Zr4Cr3Mn5 (P63/mmc)

The starting structure is that of HfMn2 (P63/mmc), with the Mn on one of its sites replaced by Cr, and Hf replaced by Zr.

Method
VASP relaxed the atoms and the lattice in PBE, with PBE PAW potentials (Cr_pv, Mn_pv, Zr_sv), a 520 eV cutoff, Gaussian smearing of 0.1 eV and 6×6×2 k-points along the computed cell's own vectors. The spins are collinear and spin–orbit coupling is left out, so no moment has an orbital part. An atom's moment is the part within a sphere round it, so the atoms' moments needn't add up to the cell's. In a test, such moments on V to Ni lay typically 0.2 to 0.4 μB from measured ordered moments. In a test, a search of spin orders like the one below ended with antiparallel spins for three in four known antiferromagnets, and with parallel ones for seven in eight ferromagnets.

Computing times, on virtual CPUs of a shared Intel Xeon server
Method | k-points | Work | Runs | Total CPU time
PBE (VASP) | 6×6×2 | 1 cell of 24 atoms, relaxed | 5 | 31 h
A total includes any relaxation, mostly from another method's geometry, and further runs for band edges, spin states, other properties or references, whose cells and meshes can differ.

The PBE formation energy is against the pure elements, each relaxed by the same method, and has no fitted corrections. In a test on known compounds, such values lay typically 0.05 eV per atom from measured enthalpies, and over 0.18 in one case of ten. It doesn't show whether the crystal is stable against other compounds.

Structure
The crystal is hexagonal (P63/mmc). Its 24-atom cell in fractional coordinates:
a, b, c = 5.041, 5.041, 16.073 Å; α, β, γ = 90°, 90°, 120°
Cr 0.669 0.8345 0.25
Cr 0.1655 0.8345 0.25
Cr 0.1655 0.331 0.25
Cr 0.331 0.1655 0.75
Cr 0.8345 0.1655 0.75
Cr 0.8345 0.669 0.75
Mn 0.3333 0.6667 0.377
Mn 0.6667 0.3333 0.623
Mn 0.6667 0.3333 0.877
Mn 0.3333 0.6667 0.123
Mn 0 0.5 0.5
Mn 0.5 0.5 0.5
Mn 0.5 0 0.5
Mn 0 0.5 0
Mn 0.5 0.5 0
Mn 0.5 0 0
Zr 0 0 0.4072
Zr 0 0 0.5928
Zr 0 0 0.9072
Zr 0 0 0.0928
Zr 0.3333 0.6667 0.6538
Zr 0.6667 0.3333 0.3462
Zr 0.6667 0.3333 0.1538
Zr 0.3333 0.6667 0.8462

Spin moments in μB, in the same order of atoms:
PBE: 0.12 0.12 0.12 0.12 0.12 0.12 −0.42 −0.42 −0.42 −0.42 1.49 1.49 1.49 1.49 1.49 1.49 −0.16 −0.16 −0.16 −0.16 −0.06 −0.06 −0.06 −0.06

Results
Net spin moment of the 24-atom cell: PBE gives 6.69 μB
Formation energy: PBE gives −0.125 eV/atom
Volume: PBE gives 14.74 Å³ per atom

In PBE the state given has antiparallel spins that don't cancel, and no gap or one of under 0.1 eV. Its spins started with sizes of 3 μB on Cr and 4 μB on Mn. The crystal was first relaxed from a start with parallel spins, and two other patterns of signs were then tried at that geometry. The first state is the one given. The nearest other had antiparallel spins that cancel, and lay 1 meV per atom of Mn above it. So small a difference leaves the true order open. The relaxation kept the symmetry of the atoms and their starting spins. Any distortions of under 0.02 Å were then averaged out.